Orthorhombic Na2Co2C3O9 from first principles

The starting structure is that of Na2Ca2C3O9 (Amm2), with Ca replaced by Co.

Method
VASP relaxed the atoms and the lattice in PBE+U, with PBE PAW potentials (C, O, Na_pv, Co), a 520 eV cutoff, Gaussian smearing of 0.05 eV, U = 3.32 eV on Co d and 5×4×4 k-points along the computed cell's own vectors. r2SCAN was run once at that geometry, with no U, from the same starting spins. The spins are collinear and spin–orbit coupling is left out, so no moment has an orbital part. An atom's moment is the part within a sphere round it, so the atoms' moments needn't add up to the cell's. In a test, such moments on V to Ni lay typically 0.2 to 0.4 μB from measured ordered moments. In a test, a search of spin orders like the one below ended with antiparallel spins for three in four known antiferromagnets, and with parallel ones for seven in eight ferromagnets.

Computing times, on virtual CPUs of a shared server
Method | k-points | Work | Runs | Total CPU time
PBE+U (VASP) | 5×4×4 | 1 cell of 16 atoms, relaxed | 10 | 73 min
r2SCAN (VASP) | 5×4×4 | 1 cell of 16 atoms, fixed geometry | 1 | 29 min
A total includes any relaxation, mostly from another method's geometry, and further runs for band edges, spin states, other properties or references, whose cells and meshes can differ.

A machine-learned potential finds that the relaxed structure, once disturbed, distorts and gains about 28 meV per atom or more. The atoms moved far, or the cell changed much in shape, as it relaxed. So its bonds may not be those of the starting structure. The PBE+U formation energy is against the pure elements, each relaxed by the same method but with no U on Co. It includes the fitted corrections of Wang et al. (2021) that the Materials Project uses: −0.687 eV for each O and −1.638 eV for each Co. In a test on known compounds, such values lay typically 0.05 eV per atom from measured enthalpies, and over 0.18 in one case of ten. It doesn't show whether the crystal is stable against other compounds.

Structure
The crystal is orthorhombic (Amm2). Its 16-atom cell in JSON:
{"lattice_angstrom": [[5.0109, 0.0, 0.0], [0.0, 5.2069, 4.1433], [0.0, -5.2069, 4.1433]], "species": ["C", "C", "C", "O", "O", "O", "O", "O", "O", "O", "O", "O", "Na", "Na", "Co", "Co"], "fractional": [[0.0, 0.5822, 0.1513], [0.0, 0.1513, 0.5822], [0.5, 0.7408, 0.7408], [0.5, 0.7791, 0.5604], [0.5, 0.5604, 0.7791], [0.0, 0.7677, 0.1254], [0.5, 0.9023, 0.9023], [0.0, 0.1254, 0.7677], [0.2241, 0.4864, 0.1619], [0.7759, 0.1619, 0.4864], [0.7759, 0.4864, 0.1619], [0.2241, 0.1619, 0.4864], [0.0, 0.1171, 0.1171], [0.5, 0.4147, 0.4147], [0.5, 0.0974, 0.6889], [0.5, 0.6889, 0.0974]]}

Spin moments in μB, in the same order of atoms:
PBE+U: 0.00 0.00 0.00 0.04 −0.04 −0.04 0.00 0.04 −0.04 0.04 −0.04 0.04 0.00 0.00 2.70 −2.70
r2SCAN: 0.00 0.00 0.00 0.05 −0.05 −0.05 0.00 0.05 −0.06 0.06 −0.06 0.06 0.00 0.00 2.66 −2.66

Results
Net spin moment of the 16-atom cell: PBE+U gives 0.00 μB, r2SCAN gives 0.00 μB
Formation energy: PBE+U gives −1.765 eV/atom
Volume: PBE+U gives 13.51 Å³ per atom

In PBE+U the state given has antiparallel spins that cancel, and a gap at the computed k-points. Its spins started with sizes of 4 μB on Co. The crystal was first relaxed from a start with parallel spins, and one other pattern of signs was then tried at that geometry. That lay 15 meV per atom of Co below the first state, so it was relaxed in its turn and is the one given. The first had parallel spins, with a net moment of 6.00 μB for this cell. An order that wasn't tried may lie lower. The relaxation kept the symmetry of the atoms and their starting spins. Any distortions of under 0.02 Å were then averaged out.